Cr3Re3C (Fd-3m)

The starting structure is that of Mo3Fe3C (Fd-3m), with Fe replaced by Cr, and Mo replaced by Re.

VASP relaxed the atoms and the lattice in PBE, with PBE PAW potentials (C, Cr_pv, Re), a 520 eV cutoff, Gaussian smearing of 0.1 eV and 4×4×4 k-points along the computed cell's own vectors. The spins are collinear and spin–orbit coupling is left out, so no moment has an orbital part. An atom's moment is the part within a sphere round it, so the atoms' moments needn't add up to the cell's.

Computing times, on virtual CPUs of a shared Intel Xeon server
Method | k-points | Work | Runs | Total CPU time
PBE (VASP) | 4×4×4 | 1 cell of 28 atoms, relaxed | 4 | 4.2 h
A total includes any relaxation, mostly from another method's geometry, and further runs for band edges, spin states, other properties or references, whose cells and meshes can differ.

The PBE formation energy is against the pure elements, each relaxed by the same method, and has no fitted corrections. In a test on known compounds, such values lay typically 0.05 eV per atom from measured enthalpies, and over 0.18 in one case of ten.

The crystal is cubic, Fd-3m (No. 227, origin choice 1), with a = 11.079 Å. These and the sites are of the conventional cell, and the computed one has 28 atoms.

Element | Site | Position | Spin moment in PBE (μB)
C | 16c | 0.1250, 0.1250, 0.1250 | 0.00
Cr | 16d | 0.1250, 0.1250, 0.6250 | 0.00
Cr | 32e | 0.0814, 0.0814, 0.4186 | 0.00
Re | 48f | 0, 0, 0.2001 | 0.00

Net spin moment of the 28-atom cell: PBE gives 0.00 μB
Formation energy: PBE gives 0.079 eV/atom
Volume: PBE gives 12.14 Å³ per atom

In PBE the state given has no atom with a moment of 0.1 μB or more, and no gap or one of under 0.1 eV. Its spins started with sizes of 3 μB on Cr. The crystal was first relaxed from a start with parallel spins, and two other patterns of signs were then tried at that geometry. Both ended with much the same moments as the first. An order that wasn't tried may lie lower. The relaxation kept the symmetry of the atoms and their starting spins. Any distortions of under 0.02 Å were then averaged out.

As the formation energy is positive, the crystal is unstable against its elements in this method.